Relaxed structures: HfO2

One point defect at a time was put into HfO2: O vacancy (3-fold site); Hf vacancy. The perfect cell has 24 atoms. Its lattice was held, and the atoms relaxed.

A neutral O vacancy (3-fold site) in HfO2 (P21/c), 24-atom cell, relaxed in PBE (VASP):
23
Lattice="4.2502 0 5.2441 -5.1406 5.1897 0.0061 -5.1406 -5.1897 0.0061" pbc="T T T"
O -7.477 1.335 0.137
O -2.298 1.318 0.141
O -5.585 -0.933 0.784
O -0.474 -0.885 0.803
Hf -9.068 0.248 1.123
Hf -3.899 0.225 1.098
Hf -1.683 -2.369 1.532
Hf -1.668 2.811 1.53
O -5.131 1.674 1.853
O -3.241 -1.248 2.498
O -3.246 3.927 2.503
O -2.839 -3.935 2.734
O -2.78 1.27 2.753
O -0.921 -1.707 3.41
O -0.911 3.479 3.396
Hf -4.363 -2.811 3.722
Hf -4.357 2.373 3.728
Hf -2.12 -0.227 4.154
Hf 3.01 -0.226 4.15
O -5.581 0.921 4.508
O -0.403 0.9 4.452
O -3.687 -1.325 5.116
O 1.454 -1.331 5.117

A neutral Hf vacancy in HfO2 (P21/c), 24-atom cell, spin-polarized, relaxed in PBE (VASP):
23
Lattice="4.2502 0 5.2441 -5.1406 5.1897 0.0061 -5.1406 -5.1897 0.0061" pbc="T T T"
O -7.893 -1.243 0.046
O -7.432 1.381 0.062
O -2.266 1.282 0.25
O -5.531 -0.977 0.847
O -0.441 -0.827 0.864
Hf -8.936 0.212 1.107
Hf -3.878 0.231 1.109
Hf -1.722 -2.367 1.535
Hf -1.733 2.823 1.52
O -5.213 -3.608 1.733
O -5.08 1.763 1.774
O -3.148 -1.158 2.441
O -2.631 -3.985 2.582
O -3.29 3.921 2.578
O -2.804 1.292 2.772
O -0.917 -1.714 3.468
O -1.244 3.504 3.461
Hf -4.31 2.403 3.745
Hf -2.263 -0.29 4.116
Hf 2.917 -0.004 4.185
O -0.38 0.598 4.333
O -5.526 0.893 4.445
O 1.452 -1.314 5.138
